Crystal record: Cu5PO4Te (P4/nmm)

Cu5PO4Te was modelled from Ag5PO4Te (P4/nmm) by replacing Ag by Cu.

Method
The geometry is from HSE06 (our DFT code, 420 eV cutoff) under symmetry constraints. Values from r2SCAN (our DFT code) follow a separate relaxation.

Computing times, on virtual CPUs of a shared AMD EPYC server
Method | k-points | One run
HSE06 (our DFT code) | 3×3×3 | 64 s on 2 CPUs
r2SCAN (our DFT code) | 3×3×3 | 49 s on 1 CPU
r2SCAN+D4 (our DFT code) | 3×3×3 | 20 s on 1 CPU
HSEsol+SOC (our DFT code) | 3×3×3 | 2.5 min on 12 CPUs
One run is the wall time to compute the 22-atom cell from scratch, at fixed geometry with those k-points, plus any analysis of its bands, orbitals and charges, which differs between methods. Semilocal runs correct the energies, forces and stresses of HSEsol+SOC (our DFT code) for a coarse k-mesh, and a single run's time leaves them out.

A machine-learned potential finds that this structure, once disturbed, distorts and gains at least 15 meV per atom. Spin-orbit coupling is left out of the properties listed below, though the crystal holds Te. The formation energy's elemental references include orthorhombic P.

Structure
The crystal is tetragonal (P4/nmm). Its primitive cell in fractional coordinates:
a, b, c = 6.657, 6.657, 6.734 Å; α, β, γ = 90°, 90°, 90°
O 0.5 0.3083 0.8711
O 0 0.1917 0.1289
O 0.1917 0 0.8711
O 0.3083 0.5 0.1289
O 0.5 0.6917 0.8711
O 0 0.8083 0.1289
O 0.8083 0 0.8711
O 0.6917 0.5 0.1289
P 0 0 0
P 0.5 0.5 0
Cu 0.5 0 0.0572
Cu 0 0.5 0.9428
Cu 0.2534 0.7534 0.3051
Cu 0.2466 0.7466 0.6949
Cu 0.7466 0.7534 0.3051
Cu 0.7534 0.7466 0.6949
Cu 0.7466 0.2466 0.3051
Cu 0.7534 0.2534 0.6949
Cu 0.2534 0.2466 0.3051
Cu 0.2466 0.2534 0.6949
Te 0.5 0 0.4506
Te 0 0.5 0.5494

Properties
Band gap (eV): HSE06 gives 1.99, r2SCAN gives 1.15
Formation energy (eV/atom): HSE06 gives −0.968, r2SCAN gives −0.913
Volume per atom (Å³): HSE06 gives 13.57, r2SCAN gives 13.12
Harmonic-mean electron mass (m_e): r2SCAN gives 0.274

Local-orbital PBEsol in the program CP2K disagrees on the band gap, giving 0.45 eV.

Stability
At 0 K, PBEsol in our DFT code finds it unstable, with imaginary vibration at the zone centre (down to 55i cm⁻¹).